Crystal record: Ag4Cd2Si2SeSTe6 (P1)

Ag4Cd2Si2SeSTe6 was built from Ag2CdSiSTe3 (Cm) by rearranging the Ag and Cd atoms into a pattern of space group P1, then replacing 50% of the S by Se in an ordered pattern.

The geometry is from HSE06 (VASP, 450 eV cutoff). Values from r2SCAN (VASP) follow a separate relaxation.

Computing times, on virtual CPUs of a shared Intel Xeon server
Method | k-points | One run
HSE06 (VASP) | 2×2×2 | 5.6 min on 12 CPUs
r2SCAN (VASP) | 4×4×3 | 3.7 min on 8 CPUs
TASK (VASP) | 4×4×3 | 4.9 min on 4 CPUs
PBE0 (VASP) | 2×2×2 | 2.6 min on 16 CPUs
One run is the wall time to compute the 16-atom cell from scratch, at fixed geometry with those k-points, plus any analysis of its bands, orbitals and charges, which differs between methods. Semilocal runs correct the energies, forces and stresses of HSE06 (VASP) for a coarse k-mesh, and a single run's time leaves them out.

Spin-orbit coupling is left out of the properties listed below, though the crystal holds Te. The formation energy's elemental references include the S8 molecule. The HSE06 k-mesh is coarse, which can put its gap about 0.05 eV off.

Property | HSE06 | r2SCAN
Band gap (eV) | 1.02 | 0.55
Formation energy (eV/atom) | −0.324 | −0.278
Volume per atom (Å³) | 29.70 | 29.50

In HSE06 the valence edge is mainly Te p. PBE0 typically makes a semiconductor's gap 0.5 eV too wide. The hybrid PBE0 in the program VASP disagrees on the band gap, giving 1.66 eV. Local-orbital LDA in the program GPAW disagrees on the band gap, giving 0.05 eV.

At 0 K, the machine-learned potential PET-OMAD-S finds no imaginary vibration at the zone centre. Its HSE06 energy of mixing from Ag2CdSiSTe3 and Ag2CdSiSeTe3 in the P1 structure is −3 meV/atom.

The crystal is triclinic (P1). Its primitive cell in extended XYZ format, in Å:
16
Lattice="-0.1148 -4.4243 -6.1205 -0.1029 4.4312 -6.1256 8.7629 0.0117 0.0005" pbc="T T T"
Si 6.615 -0.033 -9.313
Si 2.381 0.053 -3.324
Se 8.492 0.026 -10.704
S 4.121 0.009 -4.511
Ag 4.367 2.009 -6.041
Ag -0.076 -2.298 -6.254
Ag 4.343 -1.944 -6.101
Ag 6.465 0.043 -3.238
Cd -0.064 2.274 -6.221
Cd 2.177 -0.032 -9.351
Te 4.618 0.044 -10.882
Te 0.234 -0.045 -4.654
Te 2.188 -2.427 -7.837
Te 6.463 2.062 -7.909
Te 2.238 2.447 -7.883
Te 6.483 -2.04 -7.863